Magnetic moments of Cs3Mn2O4 (Fddd)

The starting structure is that of K3Fe2O4 (Fddd), with Fe replaced by Mn, and K replaced by Cs.

VASP relaxed the atoms and the lattice in PBE+U, with PBE PAW potentials (O, Mn_pv, Cs_sv), a 520 eV cutoff, Gaussian smearing of 0.05 eV, U = 3.9 eV on Mn d and 4×4×4 k-points along the computed cell's own vectors. r2SCAN was run once at that geometry, with no U, from the same starting spins. The spins are collinear and spin–orbit coupling is left out, so no moment has an orbital part. An atom's moment is the part within a sphere round it, so the atoms' moments needn't add up to the cell's. In a test, such moments on V to Ni lay typically 0.2 to 0.4 μB from measured ordered moments. In a test, a search of spin orders like the one below ended with antiparallel spins for three in four known antiferromagnets, and with parallel ones for seven in eight ferromagnets.

Computing times, on virtual CPUs of a shared Intel Xeon server
Method | k-points | Work | Runs | Total CPU time
PBE+U (VASP) | 4×4×4 | 1 cell of 18 atoms, relaxed | 5 | 2.4 h
r2SCAN (VASP) | 4×4×4 | 1 cell of 18 atoms, fixed geometry | 1 | 55 min
A total includes any relaxation, mostly from another method's geometry, and further runs for band edges, spin states, other properties or references, whose cells and meshes can differ.

In a metal, r2SCAN tends to overstate moments. The PBE+U formation energy is against the pure elements, each relaxed by the same method but with no U on Mn. It includes the fitted corrections of Wang et al. (2021) that the Materials Project uses: −0.687 eV for each O and −1.668 eV for each Mn. In a test on known compounds, such values lay typically 0.05 eV per atom from measured enthalpies, and over 0.18 in one case of ten. It doesn't show whether the crystal is stable against other compounds.

The crystal is orthorhombic (Fddd). Its 18-atom cell in JSON:
{"lattice_angstrom": [[6.5383, 0.0, 0.0], [-3.2691, -6.1699, 0.0], [-3.2691, 0.0, -9.2562]], "species": ["O", "O", "O", "O", "O", "O", "O", "O", "Mn", "Mn", "Mn", "Mn", "Cs", "Cs", "Cs", "Cs", "Cs", "Cs"], "fractional": [[0.875, 0.75, 0.25], [0.2922, 0.5844, 0.0], [0.0422, 0.0844, 0.5], [0.4578, 0.9156, 0.5], [0.7078, 0.4156, 0.0], [0.375, 0.25, 0.25], [0.875, 0.25, 0.75], [0.875, 0.75, 0.75], [0.94, 0.5, 0.8799], [0.19, 0.0, 0.3799], [0.81, 0.0, 0.6201], [0.56, 0.5, 0.1201], [0.392, 0.0, 0.7841], [0.75, 0.5, 0.5], [0.358, 0.5, 0.7159], [0.142, 0.5, 0.2841], [0.0, 0.0, 0.0], [0.608, 0.0, 0.2159]]}

Spin moments in μB, in the same order of atoms:
PBE+U: −0.06 −0.05 −0.05 −0.05 −0.05 −0.06 −0.06 −0.06 4.37 4.37 4.37 4.37 0.00 0.01 0.00 0.00 0.01 0.00
r2SCAN: 0.01 0.03 0.03 0.03 0.03 0.01 0.01 0.01 4.18 4.18 4.18 4.18 0.00 0.00 0.00 0.00 0.00 0.00

Property | Method and value
Net spin moment of the 18-atom cell | PBE+U gives 18.00 μB, r2SCAN gives 18.00 μB
Formation energy | PBE+U gives −1.619 eV/atom
Volume | PBE+U gives 20.74 Å³ per atom

In PBE+U the state given has parallel spins, and no gap or one of under 0.1 eV. Its spins started with sizes of 5 μB on Mn. The crystal was first relaxed from a start with parallel spins, and two other patterns of signs were then tried at that geometry. The first state is the one given. The nearest other had antiparallel spins that cancel, and lay 117 meV per atom of Mn above it. An order that wasn't tried may lie lower. The relaxation kept the symmetry of the atoms and their starting spins. Any distortions of under 0.02 Å were then averaged out.